Relaxed structures: Mo2CoNiSi2

A uniaxial stress strained Mo2CoNiSi2 along [11-20]. Positive strain is tensile. Indices refer to the conventional cell of the ordered crystal (R-3m). The atoms and the rest of the lattice relaxed, so that the only stress is the imposed one.

Mo2CoNiSi2 (R-3m), -1.5% uniaxial strain along [11-20], relaxed in PBEsol (GPAW):
{"group": "C2/m", "cell": {"a": 6.933, "b": 3.916, "c": 6.695, "beta": 110.26}, "sites": [["Co", "2a", 0, 0, 0], ["Mo", "4i", 0.1286, 0, 0.38], ["Ni", "2d", 0, 0.5, 0.5], ["Si", "4i", 0.1279, 0.5, 0.8782]]}

Mo2CoNiSi2 (R-3m), -0.75% uniaxial strain along [11-20], relaxed in PBEsol (GPAW):
{"group": "C2/m", "cell": {"a": 6.91, "b": 3.946, "c": 6.674, "beta": 110.22}, "sites": [["Co", "2a", 0, 0, 0], ["Mo", "4i", 0.1279, 0, 0.3807], ["Ni", "2d", 0, 0.5, 0.5], ["Si", "4i", 0.1271, 0.5, 0.8786]]}

Mo2CoNiSi2 (R-3m), +0.75% uniaxial strain along [11-20], relaxed in PBEsol (GPAW):
{"group": "C2/m", "cell": {"a": 6.862, "b": 4.005, "c": 6.637, "beta": 110.13}, "sites": [["Co", "2a", 0, 0, 0], ["Mo", "4i", 0.1263, 0, 0.382], ["Ni", "2d", 0, 0.5, 0.5], ["Si", "4i", 0.1256, 0.5, 0.8793]]}

Mo2CoNiSi2 (R-3m), +1.5% uniaxial strain along [11-20], relaxed in PBEsol (GPAW):
{"group": "C2/m", "cell": {"a": 6.838, "b": 4.035, "c": 6.62, "beta": 110.08}, "sites": [["Co", "2a", 0, 0, 0], ["Mo", "4i", 0.1254, 0, 0.3826], ["Ni", "2d", 0, 0.5, 0.5], ["Si", "4i", 0.1249, 0.5, 0.8795]]}

Mo2CoNiSi2 (R-3m), +1.5% uniaxial strain along [11-20], other dimensions held, relaxed in PBEsol (GPAW):
{"group": "C2/m", "cell": {"a": 6.886, "b": 4.035, "c": 6.654, "beta": 110.18}, "sites": [["Co", "2a", 0, 0, 0], ["Mo", "4i", 0.126, 0, 0.3826], ["Ni", "2d", 0, 0.5, 0.5], ["Si", "4i", 0.1251, 0.5, 0.8789]]}
